Relaxed structures: InVO2Se2

In InVO2Se2, every In atom was replaced by Ga or Bi. Each began in the structure of InVO2Se2, and the atoms and the lattice relaxed within its symmetry.

GaVO2Se2 (P-6m2), held on the lattice of InVO2Se2, spin-polarized, relaxed in PBE+D3(BJ) (VASP):
{"group": "P-6m2", "cell": {"a": 2.84, "c": 13.687}, "sites": [["Ga", "1d", "1/3", "2/3", 0.5], ["O", "2h", "1/3", "2/3", 0.0823], ["Se", "2g", 0, 0, 0.3039], ["V", "1a", 0, 0, 0]]}
